Relaxed structures: BFCl2

Hydrostatic pressure was applied to BFCl2. The atoms and the lattice relaxed at each pressure.

BFCl2 (Cmcm), relaxed in HSE06+D3 (VASP) (doubtful: two programs disagree under rVV10):
{"group": "Cmcm", "cell": {"a": 6.288, "b": 5.561, "c": 11.226}, "sites": [["B", "4c", 0, 0.1131, 0.25], ["Cl", "8f", 0, 0.2642, 0.1152], ["F", "4c", 0, 0.1241, 0.75]]}

BFCl2 (Cmcm), relaxed in rVV10 (our DFT code) (doubtful: two programs disagree under rVV10):
{"group": "Cmcm", "cell": {"a": 5.92, "b": 5.356, "c": 10.774}, "sites": [["B", "4c", 0, 0.108, 0.25], ["Cl", "8f", 0, 0.2669, 0.1081], ["F", "4c", 0, 0.1406, 0.75]]}

BFCl2 (Cmcm), relaxed in r2SCAN+D3(BJ) (our DFT code) (doubtful: two programs disagree under rVV10):
{"group": "Cmcm", "cell": {"a": 5.968, "b": 5.381, "c": 11.013}, "sites": [["B", "4c", 0, 0.1104, 0.25], ["Cl", "8f", 0, 0.2681, 0.1121], ["F", "4c", 0, 0.1339, 0.75]]}

BFCl2 (Cmcm), relaxed in optB88-vdW (SIESTA):
{"group": "Cmcm", "cell": {"a": 5.753, "b": 5.167, "c": 10.802}, "sites": [["B", "4c", 0, 0.1036, 0.25], ["Cl", "8f", 0, 0.2697, 0.1064], ["F", "4c", 0, 0.1577, 0.75]]}

BFCl2 (Cmcm), at 1.5 GPa, relaxed in HSE06+D3 (VASP):
{"group": "Cmcm", "cell": {"a": 5.865, "b": 5.256, "c": 10.56}, "sites": [["B", "4c", 0, 0.1066, 0.25], ["Cl", "8f", 0, 0.2663, 0.1072], ["F", "4c", 0, 0.1444, 0.75]]}

BFCl2 (Cmcm), at 1.5 GPa, relaxed in rVV10 (our DFT code):
{"group": "Cmcm", "cell": {"a": 5.65, "b": 5.139, "c": 10.474}, "sites": [["B", "4c", 0, 0.1013, 0.25], ["Cl", "8f", 0, 0.2666, 0.1044], ["F", "4c", 0, 0.1579, 0.75]]}

BFCl2 (Cmcm), at 1.5 GPa, relaxed in r2SCAN+D3(BJ) (our DFT code):
{"group": "Cmcm", "cell": {"a": 5.652, "b": 5.137, "c": 10.574}, "sites": [["B", "4c", 0, 0.1021, 0.25], ["Cl", "8f", 0, 0.2671, 0.1069], ["F", "4c", 0, 0.1539, 0.75]]}

BFCl2 (Cmcm), at 1.5 GPa, relaxed in optB88-vdW (SIESTA):
{"group": "Cmcm", "cell": {"a": 5.534, "b": 5.034, "c": 10.568}, "sites": [["B", "4c", 0, 0.0979, 0.25], ["Cl", "8f", 0, 0.2678, 0.1036], ["F", "4c", 0, 0.1701, 0.75]]}

BFCl2 (Cmcm), at 3 GPa, relaxed in HSE06+D3 (VASP):
{"group": "Cmcm", "cell": {"a": 5.649, "b": 5.096, "c": 10.335}, "sites": [["B", "4c", 0, 0.1013, 0.25], ["Cl", "8f", 0, 0.2658, 0.1044], ["F", "4c", 0, 0.1576, 0.75]]}

BFCl2 (Cmcm), at 3 GPa, relaxed in rVV10 (our DFT code):
{"group": "Cmcm", "cell": {"a": 5.495, "b": 5.023, "c": 10.314}, "sites": [["B", "4c", 0, 0.0975, 0.25], ["Cl", "8f", 0, 0.2664, 0.1025], ["F", "4c", 0, 0.1677, 0.75]]}

BFCl2 (Cmcm), at 3 GPa, relaxed in r2SCAN+D3(BJ) (our DFT code):
{"group": "Cmcm", "cell": {"a": 5.485, "b": 5.015, "c": 10.375}, "sites": [["B", "4c", 0, 0.0978, 0.25], ["Cl", "8f", 0, 0.2667, 0.1045], ["F", "4c", 0, 0.1644, 0.75]]}

BFCl2 (Cmcm), at 3 GPa, relaxed in optB88-vdW (SIESTA):
{"group": "Cmcm", "cell": {"a": 5.395, "b": 4.938, "c": 10.436}, "sites": [["B", "4c", 0, 0.0946, 0.25], ["Cl", "8f", 0, 0.2672, 0.102], ["F", "4c", 0, 0.1785, 0.75]]}

BFCl2 (Cmcm), at 6 GPa, relaxed in HSE06+D3 (VASP):
{"group": "Cmcm", "cell": {"a": 5.379, "b": 4.917, "c": 10.085}, "sites": [["B", "4c", 0, 0.0961, 0.25], ["Cl", "8f", 0, 0.2661, 0.1014], ["F", "4c", 0, 0.1721, 0.75]]}

BFCl2 (Cmcm), at 6 GPa, relaxed in rVV10 (our DFT code):
{"group": "Cmcm", "cell": {"a": 5.294, "b": 4.88, "c": 10.105}, "sites": [["B", "4c", 0, 0.0929, 0.25], ["Cl", "8f", 0, 0.2662, 0.1001], ["F", "4c", 0, 0.18, 0.75]]}

BFCl2 (Cmcm), at 6 GPa, relaxed in r2SCAN+D3(BJ) (our DFT code):
{"group": "Cmcm", "cell": {"a": 5.274, "b": 4.865, "c": 10.137}, "sites": [["B", "4c", 0, 0.0927, 0.25], ["Cl", "8f", 0, 0.2663, 0.1017], ["F", "4c", 0, 0.1775, 0.75]]}

BFCl2 (Cmcm), at 6 GPa, relaxed in optB88-vdW (SIESTA):
{"group": "Cmcm", "cell": {"a": 5.212, "b": 4.818, "c": 10.242}, "sites": [["B", "4c", 0, 0.0905, 0.25], ["Cl", "8f", 0, 0.2665, 0.0998], ["F", "4c", 0, 0.1891, 0.75]]}
